Crystal record: Nb2CrRu (P4/mmm)

The starting structure is a calculated one from the Alexandria database (agm001121609).

Method
r2SCAN: meta-GGA DFT (VASP), gave the structure
HSE06: hybrid DFT (VASP), at the r2SCAN geometry
PBEsol: plane-wave DFT (VASP), relaxed for itself
MACE-MPA-0: machine-learned potential, relaxed for itself

Computing times, on virtual CPUs of a shared Intel Xeon server
Method | k-points | One run
r2SCAN (VASP) | 13×13×7 | not given
r2SCAN (GPAW) | 13×13×7 | 73 s on 8 CPUs
PBEsol (VASP) | 13×13×7 | not given
r2SCAN+SOC (VASP) | 13×13×7 | not given
r2SCAN (VASP, second run) | 13×13×7 | not given
mBEEF (VASP) | 13×13×7 | not given
HSE06 (VASP) | 12×12×6 | not given
MACE-MPA-0 | n/a | under 1 s on 1 CPU
PBEsol+DMFT (w2dynamics) | 12×12×6 | not given
One run is the wall time to compute the 4-atom cell from scratch, at fixed geometry with those k-points, plus any analysis of its bands, orbitals and charges, which differs between methods. HSE06 (VASP) takes its exact exchange from every second k-point along each axis. DMFT's k-points and times are for primitive cells, which can have fewer atoms, and one run covers its bands and all the iterations of its loop.

The properties listed below are for a state with no moment on Cr. The Fermi velocity is from interpolated bands, which at times puts it 10 to 20% too low. HSE06 tends to make a metal's bands too wide and its moments too large, so a GGA is often nearer to measurement. The density of states is a broadened average over interpolated bands, and can be 20% or more from the value at the Fermi level itself.

Structure
The crystal is tetragonal, P4/mmm (No. 123), with a = 3.113 Å, c = 6.266 Å. Its sites are Cr 1c (1/2, 1/2, 0); Nb 2g (0, 0, 0.240); Ru 1d (1/2, 1/2, 1/2).

Stability
At 0 K, PBEsol finds no imaginary vibration at the zone centre.

Properties
Property | r2SCAN | HSE06 | PBEsol | MACE-MPA-0
Formation energy (eV/atom) | −0.164 | n/a | −0.171 | −0.158
Volume per atom (Å³) | 15.18 | n/a | 14.85 | 15.43
Bulk modulus (GPa) | n/a | n/a | 245 | 247
Density of states at E_F (states/eV per atom) | 0.39 | 0.25 | 0.46 | n/a
Shear modulus (GPa) | n/a | n/a | 90 | 73
Debye temperature from elasticity (K) | n/a | n/a | 418 | 382
Highest phonon at Γ (cm⁻¹) | n/a | n/a | 280 | 268
Mean Fermi velocity (10⁵ m/s) | 4.2 | 6.0 | 3.7 | n/a

It has no band gap in r2SCAN, and the states at the Fermi level are mainly Nb d, Cr d and Ru d. It has none in HSE06 either. Dynamical mean-field theory (PBEsol+DMFT in w2dynamics; U = 4.5 eV and J = 0.7 eV on Cr d; U = 3 eV and J = 0.48 eV on Nb d; U = 4.7 eV and J = 0.62 eV on Ru d) describes the paramagnet at 600 K. Such results depend on U and J. The paramagnet is a Fermi liquid. It has a mass enhancement of 1.1 and no large unscreened d moment.